Crystal record: FeNi8Au2 (C2/m)

FeNi8Au2 was built from FeNi8Cu2 (C2/m) by replacing Cu by Au.

Structure relaxed by PBEsol in the program VASP. Also run on that structure: r2SCAN (VASP) and r2SCAN-L (VASP). Relaxed separately: the machine-learned potential MACE-MPA-0.

Computing times, on virtual CPUs of a shared Intel Xeon server
Method | k-points | One run
PBEsol (VASP) | 10×7×10 | 4.8 min on 16 CPUs
r2SCAN (VASP) | 10×7×10 | 22 min on 16 CPUs
r2SCAN-L (VASP) | 10×7×10 | 15 min on 16 CPUs
MACE-MPA-0 | n/a | under 1 s on 1 CPU
One run is the wall time to compute the 11-atom cell from scratch, at fixed geometry with those k-points, plus any analysis of its bands, orbitals and charges, which differs between methods.

r2SCAN-L is an orbital-free form of r2SCAN, which takes the density's Laplacian in place of the kinetic energy density. The density of states is a broadened average over interpolated bands, and can be 20% or more from the value at the Fermi level itself. The spins were started parallel, and another order may lie lower.

The crystal is monoclinic (C2/m). Its primitive cell in POSCAR format:
FeNi8Au2
1.0
0 3.5935 0
-1.5421 0 5.5069
6.5245 -1.7968 -0.0447
Fe Ni Au
1 8 2
Direct
0 0 0
0.0821 0.442 0.1641
0.9179 0.558 0.8359
0.1713 0.9079 0.3426
0.8287 0.0921 0.6574
0.3726 0.8356 0.7451
0.6274 0.1644 0.2549
0.4609 0.2729 0.9217
0.5391 0.7271 0.0783
0.2768 0.3512 0.5535
0.7232 0.6488 0.4465

At 0 K, MACE-MPA-0 finds no imaginary vibration in a supercell of 22 atoms. In PBEsol it is unstable against its elements.

Property | Method and value
Formation energy (eV/atom) | PBEsol gives 0.028, MACE-MPA-0 gives 0.049
Spin moment per atom (μB) | PBEsol gives 0.66, r2SCAN gives 0.76, r2SCAN-L gives 0.70
Volume per atom (Å³) | PBEsol gives 11.72, MACE-MPA-0 gives 12.35
Bulk modulus (GPa) | MACE-MPA-0 gives 179
Density of states within 0.4 eV of E_F (states/eV per atom) | PBEsol gives 1.16, r2SCAN gives 0.87, r2SCAN-L gives 0.99

It has no band gap in PBEsol, and the states at the Fermi level are mainly Ni d.